Relaxed structures: MnGe3S2Te2

In MnGe3S2Te2, every Ge atom was replaced by Zn, Hg or Pb. Each began in the structure of MnGe3S2Te2, and the atoms and the lattice relaxed within its symmetry.

MnZn3S2Te2 (R-3m), spin-polarized, relaxed in PBEsol (VASP):
{"group": "R-3m", "cell": {"a": 3.772, "c": 37.675}, "sites": [["Mn", "3a", 0, 0, 0], ["S", "6c", 0, 0, 0.3707], ["Te", "6c", 0, 0, 0.121], ["Zn", "3b", 0, 0, 0.5], ["Zn", "6c", 0, 0, 0.2596]]}

MnHg3S2Te2 (R-3m), spin-polarized, unstable to distortion according to a learned potential, relaxed in PBEsol (VASP):
{"group": "R-3m", "cell": {"a": 3.974, "c": 39.818}, "sites": [["Hg", "3b", 0, 0, 0.5], ["Hg", "6c", 0, 0, 0.2604], ["Mn", "3a", 0, 0, 0], ["S", "6c", 0, 0, 0.3642], ["Te", "6c", 0, 0, 0.1201]]}

MnPb3S2Te2 (R-3m), spin-polarized, unstable to distortion according to a learned potential, relaxed in PBEsol (VASP):
{"group": "R-3m", "cell": {"a": 4.203, "c": 41.853}, "sites": [["Mn", "3a", 0, 0, 0], ["Pb", "3b", 0, 0, 0.5], ["Pb", "6c", 0, 0, 0.2637], ["S", "6c", 0, 0, 0.3622], ["Te", "6c", 0, 0, 0.1182]]}
